Relaxed structures: Sr2MoO4

In Sr2MoO4, every Mo atom was replaced by V, Sn, Hf or W. Each began in the structure of Sr2MoO4, and the atoms and the lattice relaxed within its symmetry.

Sr2HfO4 (I4/mmm), unstable to distortion according to a learned potential, relaxed in PBEsol (Quantum ESPRESSO):
{"group": "I4/mmm", "cell": {"a": 4.065, "c": 12.629}, "sites": [["Hf", "2a", 0, 0, 0], ["O", "4c", 0, 0.5, 0], ["O", "4e", 0, 0, 0.1648], ["Sr", "4e", 0, 0, 0.3528]]}

Sr2SnO4 (I4/mmm), held on the lattice of Sr2MoO4, relaxed in PBEsol (Quantum ESPRESSO):
{"group": "I4/mmm", "cell": {"a": 3.873, "c": 12.799}, "sites": [["O", "4c", 0, 0.5, 0], ["O", "4e", 0, 0, 0.1647], ["Sn", "2a", 0, 0, 0], ["Sr", "4e", 0, 0, 0.3509]]}
